Computed properties of LiHfNO (P-6m2)

LiHfNO was derived from LiZrNO (P-6m2) by replacing Zr by Hf.

Structure relaxed by r2SCAN in the program VASP. Also run on that structure: the hybrid HSE06 (Quantum ESPRESSO).

Computing times, on virtual CPUs of a shared Intel Xeon server
Method | k-points | One run
r2SCAN (VASP) | 10×10×7 | not given
MS2 (GPAW) | 10×10×7 | 2.5 min on 2 CPUs
TASK (VASP) | 10×10×7 | not given
HSE06 (Quantum ESPRESSO) | 5×5×4 | not given
DD-RSH-CAM (VASP) | 5×5×4 | not given
RPA@r2SCAN (VASP) | n/a | not given
One run is the wall time to compute the 4-atom cell from scratch, at fixed geometry with those k-points, plus any analysis of its bands, orbitals and charges, which differs between methods. One run of DD-RSH-CAM (VASP) leaves out the run for its permittivity. The RPA's time for a cell covers about twenty starts of its program, on the primitive cell and several k-meshes, which count as one run.

The HSE06 k-mesh misses a band edge, which was reached by a step of 0.55 eV along the r2SCAN bands. A mobility here is the drift mobility that phonons alone allow, with no impurities, defects or alloy disorder; a Hall mobility can be 0.6 to 2 times that. It is from the Boltzmann equation at the r2SCAN geometry, with bands fitted to a separate HSE06 run and spin–orbit coupling added. The phonons and couplings are PBEsol's, as the program for them takes no meta-GGA. The phonons are adjusted to match the speeds of sound and zone-centre vibrations of r2SCAN (VASP), and PBEsol's permittivity is lowered by a rule tuned to measured ones. In tests with r2SCAN the mobility was 0.7 to 1.2 times the highest measured one for the purest crystals (Si, Ge, GaAs and InP). Across 33 crystals this ratio was typically 1.3, as it was with PBEsol, and between 0.8 and 5 in four cases out of five. A change of under about 10% can be numerical.

The crystal is hexagonal (P-6m2). Its primitive cell in POSCAR format:
LiHfNO
1.0
3.6073 0 0
-1.8036 3.124 0
0 0 4.1769
Li N O Hf
1 1 1 1
Direct
0 0 0
0 0 0.5
0.3333 0.6667 0
0.3333 0.6667 0.5

Band gap (eV): r2SCAN gives 2.22, HSE06 gives 2.74
Formation energy (eV/atom): r2SCAN gives −2.418
Volume per atom (Å³): r2SCAN gives 11.77
Electron mobility at 300 K (mean over directions), in cm²/(V s): r2SCAN gives 90.9

In r2SCAN the gap is indirect; the valence edge is mainly O p and N p; the conduction edge is mainly Hf d. The hybrid DD-RSH-CAM in the program VASP disagrees on the band gap, giving 3.69 eV.

At 0 K, r2SCAN finds no imaginary vibration at the zone centre. The RPA's numerical error is about 5 meV per atom in a crystal with a clear gap and 15 in one without, or at times three times that, so it doesn't resolve smaller differences. In RPA@r2SCAN (VASP), at the r2SCAN geometry, this crystal's formation energy from the elements is −2.244 eV/atom.